BaAu2Si (R3m)

This crystal was modelled from BaCu2Si (R3m) by replacing Cu by Au.

Method
The geometry is from r2SCAN (our DFT code, 500 eV cutoff) under symmetry constraints. Values from the hybrid HSE06 (our DFT code), PBEsol (our DFT code) and the machine-learned potential MACE-MPA-0 follow a separate relaxation.

Computing times, on virtual CPUs of a shared Intel Xeon server
Method | k-points | One run
r2SCAN (our DFT code) | 11×11×11 | 2.9 min on 2 CPUs
r2SCAN (GPAW) | 11×11×11 | not given
PBEsol (our DFT code) | 11×11×11 | 3.3 min on 1 CPU
r2SCAN+rVV10 (our DFT code) | 11×11×11 | 2.8 min on 1 CPU
HSE06 (our DFT code) | 9×9×9 | 2.4 min on 8 CPUs
HISS (our DFT code) | 9×9×9 | 2.2 min on 8 CPUs
MACE-MPA-0 | n/a | under 1 s on 1 CPU
One run is the wall time to compute the 4-atom cell from scratch, at fixed geometry with those k-points, plus any analysis of its bands, orbitals and charges, which differs between methods.

A machine-learned potential finds that this structure, once disturbed, distorts and gains at least 56 meV per atom. The Fermi velocity is from interpolated bands, which at times puts it 10 to 20% too low. HSE06 tends to make a metal's bands too wide and its moments too large, so a GGA is often nearer to measurement. The density of states is a broadened average over interpolated bands, and can be 20% or more from the value at the Fermi level itself.

Structure
data_BaAu2Si
_symmetry_space_group_name_H-M 'R3m'
_symmetry_Int_Tables_number 160
_cell_length_a 4.465
_cell_length_b 4.465
_cell_length_c 17.5
_cell_angle_alpha 90
_cell_angle_beta 90
_cell_angle_gamma 120
loop_
_atom_site_label
_atom_site_fract_x
_atom_site_fract_y
_atom_site_fract_z
Si1 0 0 0.8071
Au1 0 0 0.2032
Au2 0 0 0.4754
Ba1 0 0 0.0026

Properties
Property | Method and value
Formation energy (eV/atom) | r2SCAN gives −0.431, HSE06 gives −0.370, PBEsol gives −0.420, MACE-MPA-0 gives −0.411
Volume per atom (Å³) | r2SCAN gives 25.18, HSE06 gives 25.40, PBEsol gives 24.38, MACE-MPA-0 gives 25.85
Bulk modulus (GPa) | MACE-MPA-0 gives 59
Density of states at E_F (states/eV per atom) | r2SCAN gives 0.48, HSE06 gives 0.40, PBEsol gives 0.53
Mean Fermi velocity (10⁵ m/s) | r2SCAN gives 5.7, HSE06 gives 6.4, PBEsol gives 5.2

It has no band gap in r2SCAN. It has none in HSE06 or HISS either.

Stability
At 0 K, MACE-MPA-0 finds no imaginary vibration in a supercell of 32 atoms.